Relaxed structures: Zr8CN7

In Zr8CN7, one N atom in 14 (site 2 of 4) was replaced by O or S. All runs used one cell of 32 atoms, in which the atoms and the lattice relaxed.

Zr8CN7 (P-1), relaxed in PBE:
{"group": "P-1", "cell": {"a": 3.263, "b": 5.648, "c": 10.796, "alpha": 85.02, "beta": 81.35, "gamma": 89.96}, "sites": [["C", "1e", 0.5, 0.5, 0], ["N", "1a", 0, 0, 0], ["N", "2i", 0.1256, 0.3739, 0.7488], ["N", "2i", 0.2499, 0.7506, 0.5003], ["N", "2i", 0.3736, 0.1233, 0.2528], ["Zr", "2i", 0.0622, 0.6857, 0.8754], ["Zr", "2i", 0.1884, 0.0633, 0.6235], ["Zr", "2i", 0.3119, 0.438, 0.3761], ["Zr", "2i", 0.4378, 0.8103, 0.1244]]}

O substituting for N (site 2 of 4) in Zr8CN7 (P-1), 1 in 14, relaxed in PBE:
32
Lattice="0.0022 6.529 -0.004 0.4998 3.2681 -5.6298 -10.6762 -1.6359 0.005" pbc="T T T"
Zr -6.156 4.847 -5.24
Zr -6.159 8.214 -5.244
N -2.261 4.903 -4.939
N -2.26 8.159 -4.943
Zr -8.938 3.264 -4.56
Zr -8.973 6.529 -4.52
N -4.941 3.263 -4.218
N -4.966 6.532 -4.235
Zr -0.989 3.266 -3.862
Zr -0.983 6.531 -3.863
N -7.686 1.625 -3.521
N -7.686 4.903 -3.524
Zr -3.742 1.635 -3.165
Zr -3.742 4.893 -3.169
C 0.244 1.635 -2.816
C -10.42 3.262 -2.805
Zr -6.41 3.265 -2.52
Zr -6.445 6.527 -2.466
N -2.495 3.267 -2.101
N -2.5 6.527 -2.107
Zr -9.212 1.596 -1.788
Zr -9.212 4.929 -1.79
N -5.223 1.641 -1.401
N -5.218 4.886 -1.401
Zr -1.228 1.631 -1.068
Zr -1.227 4.9 -1.07
N -7.921 -0.001 -0.697
O -7.89 3.263 -0.689
Zr -3.987 3.263 -0.355
Zr -3.996 0 -0.35
N -10.672 1.635 0
N -10.667 4.887 -0.001

S substituting for N (site 2 of 4) in Zr8CN7 (P-1), 1 in 14, relaxed in PBE:
32
Lattice="0.0022 6.5824 -0.0018 0.5038 3.293 -5.6799 -10.7909 -1.6492 0.002" pbc="T T T"
Zr -6.154 4.808 -5.237
Zr -6.156 8.356 -5.239
N -2.293 4.949 -4.989
N -2.285 8.216 -4.996
Zr -9.037 3.29 -4.6
Zr -9.155 6.583 -4.514
N -4.864 3.291 -4.246
N -4.988 6.582 -4.249
Zr -1.024 3.296 -3.9
Zr -1.013 6.578 -3.904
N -7.774 1.636 -3.551
N -7.776 4.944 -3.554
Zr -3.758 1.651 -3.195
Zr -3.759 4.931 -3.192
C 0.23 4.938 -2.851
C 0.155 1.646 -2.847
Zr -6.395 3.291 -2.622
Zr -6.519 6.58 -2.487
N -2.526 3.297 -2.108
N -2.531 6.576 -2.123
Zr -9.389 1.559 -1.842
Zr -9.387 5.018 -1.842
N -5.244 1.635 -1.42
N -5.243 4.943 -1.42
Zr -1.262 1.647 -1.074
Zr -1.247 4.934 -1.079
N -8.007 -0.001 -0.709
S -7.982 3.288 -0.7
Zr -4.015 -0.004 -0.351
Zr -4.027 3.294 -0.36
N -0.028 0.006 0
N -0.03 3.286 0
